Tetragonal Sr2IrGaN from first principles

This crystal was derived from Sr2RuGaN (P4/mmm) by replacing Ru by Ir.

Our DFT code relaxed the cell in r2SCAN, with our DFT code's soft PAW datasets, plane waves to 500 eV, Gaussian smearing of 0.1 eV. A copy was also relaxed with PBEsol (our DFT code).

Computing times, on virtual CPUs of a shared AMD EPYC server
Method | k-points | One run
r2SCAN (our DFT code) | 8×8×11 | 45 s on 1 CPU
r2SCAN (VASP) | 8×8×11 | not given
PBEsol (our DFT code) | 8×8×11 | 33 s on 1 CPU
r2SCAN+SOC (VASP) | 8×8×11 | not given
r2SCAN (our DFT code, second run) | 8×8×11 | 26 s on 1 CPU
HSE06 (our DFT code) | 7×7×9 | 63 s on 6 CPUs
One run is the wall time to compute the 5-atom cell from scratch, at fixed geometry with those k-points, plus any analysis of its bands, orbitals and charges, which differs between methods.

The plasma energy is the unscreened one, from the bands' slopes on the Fermi surface, which was sampled on a fine grid of its own, and not on the k-mesh. It is not the plasmon's energy, which is shifted by transitions between bands. Among metals that have been measured, Drude fits to optical data mostly come within 10% of such values for simple and noble metals. They are up to about 40% lower for transition metals and their compounds, and lower still for strongly correlated ones. The mean over directions is a root mean square. Spin-orbit coupling can matter with Ir: in tests on metals with 5d elements, it lowered the plasma energy by 5% typically and 17% at most. The product ρλ of resistivity and mean free path follows from the Fermi surface alone, which was sampled on a fine grid of its own, and not on the k-mesh. It assumes one mean free path λ for all electrons, and gives neither ρ nor λ by itself. The smaller it is, the less resistivity a thin film's or wire's surfaces add. As a guide to real films it is rough: among metals that have been measured, fits to resistivity against thickness match it for some, and are larger for most, at times tenfold. The mean over directions is a harmonic one, and can be far from the value in any one direction: here the values in the basal plane and along c differ by a factor of up to 1.6. Spin-orbit coupling can matter with Ir: in tests on W and Pt, it raised ρλ by 10 to 25%.

Tetragonal, P4/mmm (No. 123), with a = 5.442 Å, c = 3.771 Å
N 1b (0, 0, 1/2)
Ga 1c (1/2, 1/2, 0)
Sr 2e (0, 1/2, 1/2)
Ir 1a (0, 0, 0)

Method | Formation energy (eV/atom) | Volume per atom (Å³) | Drude plasma energy (mean over directions), in eV | Resistivity times mean free path, ρλ (mean over directions), in 10⁻¹⁶ Ω m²
r2SCAN | −0.556 | 22.33 | 5.26 | 11.7
PBEsol | −0.509 | 21.61 | 5.22 | 11.7

It has no band gap in r2SCAN. It has none in HSE06 either. Local-orbital LDA in the program SIESTA disagrees on the formation energy, giving −0.743 eV/atom.

At 0 K, PBEsol finds an imaginary vibration in a supercell of 80 atoms, which may only come from too few k-points.